Relaxed structures: Ba2LaTaO6

Films of Ba2LaTaO6 with (010) faces were cut to different thicknesses. Each has the bulk's composition, and bare surfaces. Indices refer to the conventional cell of the ordered crystal (C2/m). The in-plane lattice was held at the bulk's, and all atoms relaxed.

The (010) surface of Ba2LaTaO6 (C2/m), 6.0 Å film, relaxed in PBEsol:
20
Lattice="8.5482 -0.0001 0 -0.0972 6.1314 0 0 0 18.8328" pbc="T T F"
O 0.117 1.527 7.005
O 8.334 4.604 7.005
La 4.274 0 7.697
Ta 0 0 8.053
Ba 6.651 2.999 8.074
Ba 1.8 3.133 8.074
O 6.538 0.232 8.202
O 1.913 5.899 8.202
O 4.097 1.697 9.045
O 4.354 4.435 9.045
O 0.129 1.369 9.788
O 8.322 4.762 9.788
O 6.236 2.833 10.631
O 2.215 3.298 10.631
Ba 6.123 0.067 10.759
Ta 4.226 3.066 10.78
Ba 2.328 6.064 10.759
La -0.049 3.066 11.136
O 4.109 1.538 11.828
O 4.342 4.593 11.828
